Relaxed structures: MgLa3In12

In MgLa3In12, one La atom in 6 (site 1 of 2) was replaced by Sr, Ba or Hf. All runs used one cell of 32 atoms, in which the atoms and the lattice relaxed.

MgLa3In12 (P4/mmm), relaxed in HSE06:
{"group": "P4/mmm", "cell": {"a": 4.768, "c": 18.578}, "sites": [["In", "1c", 0.5, 0.5, 0], ["In", "1d", 0.5, 0.5, 0.5], ["In", "2h", 0.5, 0.5, 0.2498], ["In", "4i", 0, 0.5, 0.1293], ["In", "4i", 0, 0.5, 0.3891], ["La", "1a", 0, 0, 0], ["La", "2g", 0, 0, 0.2592], ["Mg", "1b", 0, 0, 0.5]]}

Sr substituting for La (site 1 of 2) in MgLa3In12 (P4/mmm), 1 in 6, relaxed in r2SCAN:
{"group": "I4/mmm", "cell": {"a": 6.755, "c": 37.102}, "sites": [["In", "4c", 0, 0.5, 0], ["In", "4d", 0, 0.5, 0.25], ["In", "8g", 0, 0.5, 0.1249], ["In", "16m", 0.2471, 0.2471, 0.1951], ["In", "16m", 0.2486, 0.2486, 0.435], ["La", "2b", 0, 0, 0.5], ["La", "4e", 0, 0, 0.1297], ["La", "4e", 0, 0, 0.3684], ["Mg", "4e", 0, 0, 0.2514], ["Sr", "2a", 0, 0, 0]]}

Sr substituting for La (site 1 of 2) in MgLa3In12 (P4/mmm), 1 in 6, relaxed in PBEsol:
{"group": "I4/mmm", "cell": {"a": 6.673, "c": 36.697}, "sites": [["In", "4c", 0, 0.5, 0], ["In", "4d", 0, 0.5, 0.25], ["In", "8g", 0, 0.5, 0.1254], ["In", "16m", 0.2479, 0.2479, 0.1938], ["In", "16m", 0.2489, 0.2489, 0.4354], ["La", "2b", 0, 0, 0.5], ["La", "4e", 0, 0, 0.129], ["La", "4e", 0, 0, 0.3695], ["Mg", "4e", 0, 0, 0.251], ["Sr", "2a", 0, 0, 0]]}

Sr substituting for La (site 1 of 2) in MgLa3In12 (P4/mmm), 1 in 6, relaxed in HSE06:
{"group": "I4/mmm", "cell": {"a": 6.756, "c": 37.173}, "sites": [["In", "4c", 0, 0.5, 0], ["In", "4d", 0, 0.5, 0.25], ["In", "8g", 0, 0.5, 0.1251], ["In", "16m", 0.2471, 0.2471, 0.1945], ["In", "16m", 0.2487, 0.2487, 0.4352], ["La", "2b", 0, 0, 0.5], ["La", "4e", 0, 0, 0.1291], ["La", "4e", 0, 0, 0.369], ["Mg", "4e", 0, 0, 0.2514], ["Sr", "2a", 0, 0, 0]]}

Ba substituting for La (site 1 of 2) in MgLa3In12 (P4/mmm), 1 in 6, relaxed in r2SCAN:
{"group": "I4/mmm", "cell": {"a": 6.776, "c": 37.323}, "sites": [["Ba", "2a", 0, 0, 0], ["In", "4c", 0, 0.5, 0], ["In", "4d", 0, 0.5, 0.25], ["In", "8g", 0, 0.5, 0.1254], ["In", "16m", 0.245, 0.245, 0.1956], ["In", "16m", 0.2453, 0.2453, 0.4338], ["La", "2b", 0, 0, 0.5], ["La", "4e", 0, 0, 0.1301], ["La", "4e", 0, 0, 0.3667], ["Mg", "4e", 0, 0, 0.2524]]}

Ba substituting for La (site 1 of 2) in MgLa3In12 (P4/mmm), 1 in 6, relaxed in PBEsol:
{"group": "I4/mmm", "cell": {"a": 6.695, "c": 36.856}, "sites": [["Ba", "2a", 0, 0, 0], ["In", "4c", 0, 0.5, 0], ["In", "4d", 0, 0.5, 0.25], ["In", "8g", 0, 0.5, 0.1261], ["In", "16m", 0.246, 0.246, 0.4342], ["In", "16m", 0.2462, 0.2462, 0.1943], ["La", "2b", 0, 0, 0.5], ["La", "4e", 0, 0, 0.1294], ["La", "4e", 0, 0, 0.3679], ["Mg", "4e", 0, 0, 0.2519]]}

Ba substituting for La (site 1 of 2) in MgLa3In12 (P4/mmm), 1 in 6, relaxed in HSE06:
{"group": "I4/mmm", "cell": {"a": 6.776, "c": 37.358}, "sites": [["Ba", "2a", 0, 0, 0], ["In", "4c", 0, 0.5, 0], ["In", "4d", 0, 0.5, 0.25], ["In", "8g", 0, 0.5, 0.1256], ["In", "16m", 0.2455, 0.2455, 0.195], ["In", "16m", 0.246, 0.246, 0.4341], ["La", "2b", 0, 0, 0.5], ["La", "4e", 0, 0, 0.1296], ["La", "4e", 0, 0, 0.3674], ["Mg", "4e", 0, 0, 0.2522]]}

Hf substituting for La (site 1 of 2) in MgLa3In12 (P4/mmm), 1 in 6, relaxed in r2SCAN:
{"group": "I4/mmm", "cell": {"a": 6.691, "c": 36.744}, "sites": [["Hf", "2a", 0, 0, 0], ["In", "4c", 0, 0.5, 0], ["In", "4d", 0, 0.5, 0.25], ["In", "8g", 0, 0.5, 0.1226], ["In", "16m", 0.2412, 0.2412, 0.0614], ["In", "16m", 0.244, 0.244, 0.3061], ["La", "2b", 0, 0, 0.5], ["La", "4e", 0, 0, 0.1295], ["La", "4e", 0, 0, 0.3749], ["Mg", "4e", 0, 0, 0.2471]]}

Hf substituting for La (site 1 of 2) in MgLa3In12 (P4/mmm), 1 in 6, relaxed in PBEsol:
{"group": "I4/mmm", "cell": {"a": 6.608, "c": 36.444}, "sites": [["Hf", "2a", 0, 0, 0], ["In", "4c", 0, 0.5, 0], ["In", "4d", 0, 0.5, 0.25], ["In", "8g", 0, 0.5, 0.1231], ["In", "16m", 0.2424, 0.2424, 0.0614], ["In", "16m", 0.2455, 0.2455, 0.3074], ["La", "2b", 0, 0, 0.5], ["La", "4e", 0, 0, 0.1285], ["La", "4e", 0, 0, 0.3751], ["Mg", "4e", 0, 0, 0.2478]]}

Hf substituting for La (site 1 of 2) in MgLa3In12 (P4/mmm), 1 in 6, relaxed in HSE06:
{"group": "I4/mmm", "cell": {"a": 6.693, "c": 36.809}, "sites": [["Hf", "2a", 0, 0, 0], ["In", "4c", 0, 0.5, 0], ["In", "4d", 0, 0.5, 0.25], ["In", "8g", 0, 0.5, 0.1228], ["In", "16m", 0.242, 0.242, 0.0614], ["In", "16m", 0.2446, 0.2446, 0.3066], ["La", "2b", 0, 0, 0.5], ["La", "4e", 0, 0, 0.1289], ["La", "4e", 0, 0, 0.3751], ["Mg", "4e", 0, 0, 0.2473]]}
